Relaxed structures: HfZrGe4Si2O16

Biaxial strain was applied to HfZrGe4Si2O16 in the (001) plane. Positive strain is tensile. Indices refer to the conventional cell of the ordered crystal (C2/m). The atoms and the rest of the lattice relaxed, so that the only stress is the imposed one.

HfZrGe4Si2O16 (C2/m), -0.75% biaxial strain in the (001) plane, relaxed in PBEsol (VASP):
{"group": "C2/m", "cell": {"a": 8.828, "b": 5.806, "c": 10.093, "beta": 115.62}, "sites": [["Ge", "8j", 0.1148, 0.25, 0.2294], ["Hf", "2c", 0, 0, 0.5], ["O", "4i", 0.0646, 0.5, 0.3224], ["O", "4i", 0.0661, 0, 0.3246], ["O", "4i", 0.1719, 0.5, 0.1359], ["O", "4i", 0.1727, 0, 0.1369], ["O", "8j", 0.1144, 0.2495, 0.9127], ["O", "8j", 0.1659, 0.248, 0.6103], ["Si", "4i", 0.2499, 0.5, 0], ["Zr", "2d", 0, 0.5, 0.5]]}

HfZrGe4Si2O16 (C2/m), -1.5% biaxial strain in the (001) plane, relaxed in PBEsol (VASP):
{"group": "C2/m", "cell": {"a": 8.762, "b": 5.762, "c": 10.141, "beta": 115.23}, "sites": [["Ge", "8j", 0.1144, 0.25, 0.2294], ["Hf", "2c", 0, 0, 0.5], ["O", "4i", 0.0615, 0.5, 0.3209], ["O", "4i", 0.0631, 0, 0.3232], ["O", "4i", 0.1736, 0.5, 0.1373], ["O", "4i", 0.1744, 0, 0.1382], ["O", "8j", 0.1139, 0.2495, 0.9142], ["O", "8j", 0.1674, 0.248, 0.6093], ["Si", "4i", 0.2499, 0.5, 0.9999], ["Zr", "2d", 0, 0.5, 0.5]]}

HfZrGe4Si2O16 (C2/m), -2.25% biaxial strain in the (001) plane, relaxed in PBEsol (VASP):
{"group": "C2/m", "cell": {"a": 8.695, "b": 5.718, "c": 10.188, "beta": 114.84}, "sites": [["Ge", "8j", 0.1141, 0.25, 0.2294], ["Hf", "2c", 0, 0, 0.5], ["O", "4i", 0.0582, 0.5, 0.3194], ["O", "4i", 0.0598, 0, 0.3217], ["O", "4i", 0.1756, 0.5, 0.1388], ["O", "4i", 0.1763, 0, 0.1397], ["O", "8j", 0.1132, 0.2495, 0.9159], ["O", "8j", 0.1689, 0.248, 0.6082], ["Si", "4i", 0.2499, 0.5, 0.9999], ["Zr", "2d", 0, 0.5, 0.5]]}

HfZrGe4Si2O16 (C2/m), -2.25% biaxial strain in the (001) plane, other dimensions held, relaxed in PBEsol (VASP):
{"group": "C2/m", "cell": {"a": 8.695, "b": 5.718, "c": 10.003, "beta": 115.51}, "sites": [["Ge", "8j", 0.1141, 0.25, 0.2293], ["Hf", "2c", 0, 0, 0.5], ["O", "4i", 0.0599, 0.5, 0.3207], ["O", "4i", 0.0616, 0, 0.3229], ["O", "4i", 0.1737, 0.5, 0.1371], ["O", "4i", 0.1745, 0, 0.1381], ["O", "8j", 0.1136, 0.2495, 0.9138], ["O", "8j", 0.1693, 0.248, 0.6093], ["Si", "4i", 0.2498, 0.5, 0.9999], ["Zr", "2d", 0, 0.5, 0.5]]}
